Relaxed structures: CdZnTe2

Biaxial strain was applied to CdZnTe2 in the (0001) plane. Positive strain is tensile. The atoms and the rest of the lattice relaxed, so that the only stress is the imposed one.

CdZnTe2 (P3m1), relaxed in BLYP (VASP):
{"group": "P3m1", "cell": {"a": 4.618, "c": 7.626}, "sites": [["Cd", "1c", "2/3", "1/3", 0.5037], ["Te", "1b", "1/3", "2/3", 0.3594], ["Te", "1c", "2/3", "1/3", 0.887], ["Zn", "1b", "1/3", "2/3", 0.9998]]}

CdZnTe2 (P3m1), -1% biaxial strain in the (0001) plane, relaxed in PBE (GPAW):
{"group": "P3m1", "cell": {"a": 4.451, "c": 7.48}, "sites": [["Cd", "1c", "2/3", "1/3", 0.5067], ["Te", "1b", "1/3", "2/3", 0.357], ["Te", "1c", "2/3", "1/3", 0.8865], ["Zn", "1b", "1/3", "2/3", 0.9998]]}

CdZnTe2 (P3m1), -0.5% biaxial strain in the (0001) plane, relaxed in PBE (GPAW):
{"group": "P3m1", "cell": {"a": 4.474, "c": 7.457}, "sites": [["Cd", "1c", "2/3", "1/3", 0.5058], ["Te", "1b", "1/3", "2/3", 0.3579], ["Te", "1c", "2/3", "1/3", 0.887], ["Zn", "1b", "1/3", "2/3", 0.9993]]}

CdZnTe2 (P3m1), +0.5% biaxial strain in the (0001) plane, relaxed in PBE (GPAW):
{"group": "P3m1", "cell": {"a": 4.518, "c": 7.413}, "sites": [["Cd", "1c", "2/3", "1/3", 0.5039], ["Te", "1b", "1/3", "2/3", 0.3596], ["Te", "1c", "2/3", "1/3", 0.8881], ["Zn", "1b", "1/3", "2/3", 0.9984]]}

CdZnTe2 (P3m1), +1% biaxial strain in the (0001) plane, relaxed in PBE (GPAW):
{"group": "P3m1", "cell": {"a": 4.541, "c": 7.391}, "sites": [["Cd", "1c", "2/3", "1/3", 0.503], ["Te", "1b", "1/3", "2/3", 0.3604], ["Te", "1c", "2/3", "1/3", 0.8885], ["Zn", "1b", "1/3", "2/3", 0.998]]}

CdZnTe2 (P3m1), +1% biaxial strain in the (0001) plane, relaxed in BLYP (VASP):
{"group": "P3m1", "cell": {"a": 4.663, "c": 7.586}, "sites": [["Cd", "1c", "2/3", "1/3", 0.5022], ["Te", "1b", "1/3", "2/3", 0.3608], ["Te", "1c", "2/3", "1/3", 0.8877], ["Zn", "1b", "1/3", "2/3", 0.9993]]}

CdZnTe2 (P3m1), +1% biaxial strain in the (0001) plane, other dimensions held, relaxed in PBE (GPAW):
{"group": "P3m1", "cell": {"a": 4.541, "c": 7.435}, "sites": [["Cd", "1c", "2/3", "1/3", 0.5034], ["Te", "1b", "1/3", "2/3", 0.36], ["Te", "1c", "2/3", "1/3", 0.888], ["Zn", "1b", "1/3", "2/3", 0.9986]]}
